Relaxed structures: Cd4Hg2SeTe5

Hydrostatic pressure was applied to Cd4Hg2SeTe5. The atoms and the lattice relaxed at each pressure.

Cd4Hg2SeTe5 (Cm), relaxed in PBEsol (VASP):
{"group": "Cm", "cell": {"a": 16.848, "b": 4.552, "c": 10.834, "beta": 105.63}, "sites": [["Cd", "2a", 0.0564, 0.5, 0.1105], ["Cd", "2a", 0.1131, 0.5, 0.7192], ["Cd", "2a", 0.2799, 0, 0.0703], ["Cd", "2a", 0.4349, 0.5, 0.3828], ["Hg", "2a", 0.2242, 0, 0.4372], ["Hg", "2a", 0.3912, 0.5, 0.7809], ["Se", "2a", 0.3477, 0, 0.321], ["Te", "2a", 0.0135, 0, 0.6483], ["Te", "2a", 0.066, 0, 0.2642], ["Te", "2a", 0.1826, 0.5, 0.9877], ["Te", "2a", 0.2391, 0.5, 0.5932], ["Te", "2a", 0.4013, 0, 0.9347]]}

Cd4Hg2SeTe5 (Cm), at 1 GPa, relaxed in HSE06 (VASP):
{"group": "Cm", "cell": {"a": 16.876, "b": 4.558, "c": 10.859, "beta": 105.6}, "sites": [["Cd", "2a", 0.0564, 0.5, 0.1109], ["Cd", "2a", 0.1131, 0.5, 0.719], ["Cd", "2a", 0.2799, 0, 0.0699], ["Cd", "2a", 0.4346, 0.5, 0.383], ["Hg", "2a", 0.2244, 0, 0.4375], ["Hg", "2a", 0.3914, 0.5, 0.7807], ["Se", "2a", 0.3474, 0, 0.3207], ["Te", "2a", 0.0133, 0, 0.6483], ["Te", "2a", 0.0663, 0, 0.2652], ["Te", "2a", 0.1824, 0.5, 0.9876], ["Te", "2a", 0.2393, 0.5, 0.593], ["Te", "2a", 0.4013, 0, 0.9341]]}

Cd4Hg2SeTe5 (Cm), at 1 GPa, relaxed in PBEsol (VASP):
{"group": "Cm", "cell": {"a": 16.725, "b": 4.519, "c": 10.754, "beta": 105.67}, "sites": [["Cd", "2a", 0.0565, 0.5, 0.1105], ["Cd", "2a", 0.1134, 0.5, 0.7188], ["Cd", "2a", 0.2797, 0, 0.0705], ["Cd", "2a", 0.4345, 0.5, 0.3827], ["Hg", "2a", 0.2239, 0, 0.437], ["Hg", "2a", 0.392, 0.5, 0.7812], ["Se", "2a", 0.3476, 0, 0.3213], ["Te", "2a", 0.0138, 0, 0.6481], ["Te", "2a", 0.0656, 0, 0.2643], ["Te", "2a", 0.1825, 0.5, 0.9874], ["Te", "2a", 0.2395, 0.5, 0.5933], ["Te", "2a", 0.401, 0, 0.935]]}

Cd4Hg2SeTe5 (Cm), at 1 GPa, relaxed in r2SCAN (VASP):
{"group": "Cm", "cell": {"a": 16.883, "b": 4.56, "c": 10.856, "beta": 105.67}, "sites": [["Cd", "2a", 0.0564, 0.5, 0.1105], ["Cd", "2a", 0.1138, 0.5, 0.7191], ["Cd", "2a", 0.2799, 0, 0.0706], ["Cd", "2a", 0.434, 0.5, 0.3828], ["Hg", "2a", 0.2234, 0, 0.437], ["Hg", "2a", 0.3925, 0.5, 0.781], ["Se", "2a", 0.3475, 0, 0.3211], ["Te", "2a", 0.014, 0, 0.6479], ["Te", "2a", 0.0653, 0, 0.2644], ["Te", "2a", 0.1825, 0.5, 0.9878], ["Te", "2a", 0.2397, 0.5, 0.5933], ["Te", "2a", 0.401, 0, 0.9346]]}

Cd4Hg2SeTe5 (Cm), at 2 GPa, relaxed in HSE06 (VASP):
{"group": "Cm", "cell": {"a": 16.761, "b": 4.526, "c": 10.784, "beta": 105.63}, "sites": [["Cd", "2a", 0.0563, 0.5, 0.1109], ["Cd", "2a", 0.1135, 0.5, 0.7187], ["Cd", "2a", 0.2797, 0, 0.0701], ["Cd", "2a", 0.4343, 0.5, 0.3829], ["Hg", "2a", 0.2242, 0, 0.4373], ["Hg", "2a", 0.392, 0.5, 0.781], ["Se", "2a", 0.3474, 0, 0.321], ["Te", "2a", 0.0136, 0, 0.6481], ["Te", "2a", 0.066, 0, 0.2653], ["Te", "2a", 0.1822, 0.5, 0.9873], ["Te", "2a", 0.2397, 0.5, 0.5931], ["Te", "2a", 0.4011, 0, 0.9343]]}

Cd4Hg2SeTe5 (Cm), at 2 GPa, relaxed in PBEsol (VASP):
{"group": "Cm", "cell": {"a": 16.613, "b": 4.489, "c": 10.683, "beta": 105.71}, "sites": [["Cd", "2a", 0.0563, 0.5, 0.1103], ["Cd", "2a", 0.114, 0.5, 0.7185], ["Cd", "2a", 0.2795, 0, 0.0709], ["Cd", "2a", 0.4341, 0.5, 0.3827], ["Hg", "2a", 0.2234, 0, 0.4367], ["Hg", "2a", 0.3929, 0.5, 0.7815], ["Se", "2a", 0.3475, 0, 0.3217], ["Te", "2a", 0.0142, 0, 0.6478], ["Te", "2a", 0.0651, 0, 0.2642], ["Te", "2a", 0.1823, 0.5, 0.9872], ["Te", "2a", 0.2401, 0.5, 0.5934], ["Te", "2a", 0.4006, 0, 0.935]]}

Cd4Hg2SeTe5 (Cm), at 2 GPa, relaxed in r2SCAN (VASP):
{"group": "Cm", "cell": {"a": 16.767, "b": 4.529, "c": 10.781, "beta": 105.73}, "sites": [["Cd", "2a", 0.0561, 0.5, 0.1101], ["Cd", "2a", 0.1147, 0.5, 0.719], ["Cd", "2a", 0.2798, 0, 0.0711], ["Cd", "2a", 0.4334, 0.5, 0.3829], ["Hg", "2a", 0.2225, 0, 0.4366], ["Hg", "2a", 0.3938, 0.5, 0.7812], ["Se", "2a", 0.3472, 0, 0.3218], ["Te", "2a", 0.0148, 0, 0.6477], ["Te", "2a", 0.0645, 0, 0.2641], ["Te", "2a", 0.1824, 0.5, 0.988], ["Te", "2a", 0.2404, 0.5, 0.5933], ["Te", "2a", 0.4005, 0, 0.9343]]}

Cd4Hg2SeTe5 (Cm), at 3 GPa, relaxed in HSE06 (VASP):
{"group": "Cm", "cell": {"a": 16.657, "b": 4.497, "c": 10.717, "beta": 105.67}, "sites": [["Cd", "2a", 0.0562, 0.5, 0.1108], ["Cd", "2a", 0.1139, 0.5, 0.7184], ["Cd", "2a", 0.2795, 0, 0.0703], ["Cd", "2a", 0.434, 0.5, 0.3829], ["Hg", "2a", 0.2239, 0, 0.4371], ["Hg", "2a", 0.3927, 0.5, 0.7813], ["Se", "2a", 0.3473, 0, 0.3213], ["Te", "2a", 0.0139, 0, 0.6479], ["Te", "2a", 0.0656, 0, 0.2653], ["Te", "2a", 0.1821, 0.5, 0.9872], ["Te", "2a", 0.2401, 0.5, 0.5933], ["Te", "2a", 0.4007, 0, 0.9344]]}

Cd4Hg2SeTe5 (Cm), at 3 GPa, relaxed in PBEsol (VASP):
{"group": "Cm", "cell": {"a": 16.514, "b": 4.462, "c": 10.619, "beta": 105.77}, "sites": [["Cd", "2a", 0.0562, 0.5, 0.11], ["Cd", "2a", 0.1148, 0.5, 0.7182], ["Cd", "2a", 0.2793, 0, 0.0714], ["Cd", "2a", 0.4336, 0.5, 0.3826], ["Hg", "2a", 0.2226, 0, 0.4365], ["Hg", "2a", 0.3942, 0.5, 0.782], ["Se", "2a", 0.3472, 0, 0.3223], ["Te", "2a", 0.0149, 0, 0.6475], ["Te", "2a", 0.0643, 0, 0.264], ["Te", "2a", 0.1821, 0.5, 0.9871], ["Te", "2a", 0.2409, 0.5, 0.5936], ["Te", "2a", 0.4001, 0, 0.9351]]}

Cd4Hg2SeTe5 (Cm), at 3 GPa, relaxed in r2SCAN (VASP):
{"group": "Cm", "cell": {"a": 16.66, "b": 4.501, "c": 10.714, "beta": 105.78}, "sites": [["Cd", "2a", 0.0556, 0.5, 0.1097], ["Cd", "2a", 0.1158, 0.5, 0.7187], ["Cd", "2a", 0.2795, 0, 0.0717], ["Cd", "2a", 0.4327, 0.5, 0.383], ["Hg", "2a", 0.2215, 0, 0.4363], ["Hg", "2a", 0.3954, 0.5, 0.7816], ["Se", "2a", 0.3468, 0, 0.3224], ["Te", "2a", 0.0158, 0, 0.6473], ["Te", "2a", 0.0635, 0, 0.2638], ["Te", "2a", 0.1821, 0.5, 0.988], ["Te", "2a", 0.2415, 0.5, 0.5934], ["Te", "2a", 0.3997, 0, 0.9341]]}
